Relaxed structures: Lu3Pt2NiBi3

Films of Lu3Pt2NiBi3 with (010) faces were cut to different thicknesses. Each has the bulk's composition, and bare surfaces. Indices refer to the conventional cell of the ordered crystal (Imm2). On the cubic axes of the simpler crystal in which Ni and Pt aren't told apart, (010) is of the type {110}. The in-plane lattice was held at the bulk's, and all atoms relaxed.

The (010) surface of Lu3Pt2NiBi3 (Imm2), 6.9 Å film, relaxed in PBEsol (VASP):
9
Lattice="4.5887 0 0 0 6.498 0 0 0 17.5773" pbc="T T F"
Bi 2.294 3.383 6.327
Lu 2.294 0.048 6.608
Pt 0 1.594 6.664
Lu 0 3.17 8.789
Ni 2.294 4.874 8.789
Bi 0 6.275 8.789
Pt 0 1.594 10.913
Lu 2.294 0.048 10.969
Bi 2.294 3.383 11.25

The (010) surface of Lu3Pt2NiBi3 (Imm2), 13.7 Å film, relaxed in PBEsol (VASP):
18
Lattice="4.5887 0 0 0 6.498 0 0 0 24.4487" pbc="T T F"
Bi 2.294 3.379 6.34
Lu 2.294 0.043 6.631
Pt 0 1.6 6.673
Lu 0 3.219 8.735
Ni 2.294 4.881 8.78
Bi 0 6.336 8.826
Bi 2.294 3.301 10.99
Pt 0 1.612 11.073
Lu 2.294 6.493 11.075
Lu 0 3.244 13.373
Pt 2.294 4.861 13.375
Bi 0 0.052 13.459
Bi 2.294 3.087 15.623
Ni 0 1.632 15.669
Lu 2.294 6.468 15.713
Lu 0 3.292 17.818
Pt 2.294 4.849 17.776
Bi 0 0.13 18.109

The (010) surface of Lu3Pt2NiBi3 (Imm2), 20.6 Å film, relaxed in PBEsol (VASP):
27
Lattice="4.5887 0 0 0 6.498 0 0 0 31.3201" pbc="T T F"
Bi 2.294 3.383 6.34
Lu 2.294 0.049 6.63
Pt 0 1.605 6.672
Lu 0 3.224 8.735
Ni 2.294 4.887 8.779
Bi 0 6.34 8.826
Bi 2.294 3.307 10.99
Lu 2.294 0.001 11.069
Pt 0 1.616 11.075
Bi 0 0.042 13.445
Lu 0 3.236 13.381
Pt 2.294 4.865 13.372
Ni 0 1.611 15.66
Bi 2.294 3.136 15.66
Lu 2.294 6.494 15.66
Bi 0 0.042 17.876
Lu 0 3.236 17.939
Pt 2.294 4.865 17.948
Pt 0 1.616 20.245
Lu 2.294 0.001 20.251
Bi 2.294 3.307 20.33
Ni 2.294 4.887 22.541
Bi 0 6.34 22.494
Lu 0 3.224 22.585
Pt 0 1.605 24.648
Lu 2.294 0.049 24.69
Bi 2.294 3.383 24.98
